Relaxed structures: YSc4AlN6

Biaxial strain was applied to YSc4AlN6 in the (001) plane. Positive strain is tensile. The atoms and the rest of the lattice relaxed, so that the only stress is the imposed one.

YSc4AlN6 (P4mm), -2% biaxial strain in the (001) plane, relaxed in PBEsol (Quantum ESPRESSO):
{"group": "P4mm", "cell": {"a": 3.125, "c": 13.677}, "sites": [["Al", "1b", 0.5, 0.5, 0.4926], ["N", "1a", 0, 0, 0.1682], ["N", "1a", 0, 0, 0.4893], ["N", "1a", 0, 0, 0.8395], ["N", "1b", 0.5, 0.5, 0.0037], ["N", "1b", 0.5, 0.5, 0.3354], ["N", "1b", 0.5, 0.5, 0.64], ["Sc", "1a", 0, 0, 0.0098], ["Sc", "1a", 0, 0, 0.339], ["Sc", "1b", 0.5, 0.5, 0.1748], ["Sc", "1b", 0.5, 0.5, 0.8475], ["Y", "1a", 0, 0, 0.6604]]}

YSc4AlN6 (P4mm), -1% biaxial strain in the (001) plane, relaxed in PBEsol (Quantum ESPRESSO):
{"group": "P4mm", "cell": {"a": 3.157, "c": 13.55}, "sites": [["Al", "1b", 0.5, 0.5, 0.4925], ["N", "1a", 0, 0, 0.1685], ["N", "1a", 0, 0, 0.4898], ["N", "1a", 0, 0, 0.8396], ["N", "1b", 0.5, 0.5, 0.0035], ["N", "1b", 0.5, 0.5, 0.3365], ["N", "1b", 0.5, 0.5, 0.6434], ["Sc", "1a", 0, 0, 0.0084], ["Sc", "1a", 0, 0, 0.3383], ["Sc", "1b", 0.5, 0.5, 0.1739], ["Sc", "1b", 0.5, 0.5, 0.8456], ["Y", "1a", 0, 0, 0.66]]}

YSc4AlN6 (P4mm), +1% biaxial strain in the (001) plane, relaxed in PBEsol (Quantum ESPRESSO):
{"group": "P4mm", "cell": {"a": 3.221, "c": 13.345}, "sites": [["Al", "1b", 0.5, 0.5, 0.4924], ["N", "1a", 0, 0, 0.1689], ["N", "1a", 0, 0, 0.4906], ["N", "1a", 0, 0, 0.8397], ["N", "1b", 0.5, 0.5, 0.0034], ["N", "1b", 0.5, 0.5, 0.3384], ["N", "1b", 0.5, 0.5, 0.6506], ["Sc", "1a", 0, 0, 0.0058], ["Sc", "1a", 0, 0, 0.3369], ["Sc", "1b", 0.5, 0.5, 0.172], ["Sc", "1b", 0.5, 0.5, 0.8417], ["Y", "1a", 0, 0, 0.6596]]}

YSc4AlN6 (P4mm), +2% biaxial strain in the (001) plane, relaxed in PBEsol (Quantum ESPRESSO):
{"group": "P4mm", "cell": {"a": 3.253, "c": 13.269}, "sites": [["Al", "1b", 0.5, 0.5, 0.4924], ["N", "1a", 0, 0, 0.169], ["N", "1a", 0, 0, 0.4907], ["N", "1a", 0, 0, 0.8398], ["N", "1b", 0.5, 0.5, 0.0033], ["N", "1b", 0.5, 0.5, 0.3389], ["N", "1b", 0.5, 0.5, 0.6523], ["Sc", "1a", 0, 0, 0.0052], ["Sc", "1a", 0, 0, 0.3365], ["Sc", "1b", 0.5, 0.5, 0.1716], ["Sc", "1b", 0.5, 0.5, 0.8407], ["Y", "1a", 0, 0, 0.6595]]}

YSc4AlN6 (P4mm), +2% biaxial strain in the (001) plane, other dimensions held, relaxed in PBEsol (Quantum ESPRESSO):
{"group": "P4mm", "cell": {"a": 3.253, "c": 13.438}, "sites": [["Al", "1b", 0.5, 0.5, 0.4921], ["N", "1a", 0, 0, 0.1689], ["N", "1a", 0, 0, 0.4901], ["N", "1a", 0, 0, 0.8402], ["N", "1b", 0.5, 0.5, 0.0036], ["N", "1b", 0.5, 0.5, 0.3383], ["N", "1b", 0.5, 0.5, 0.6487], ["Sc", "1a", 0, 0, 0.0065], ["Sc", "1a", 0, 0, 0.3373], ["Sc", "1b", 0.5, 0.5, 0.1725], ["Sc", "1b", 0.5, 0.5, 0.8431], ["Y", "1a", 0, 0, 0.6588]]}
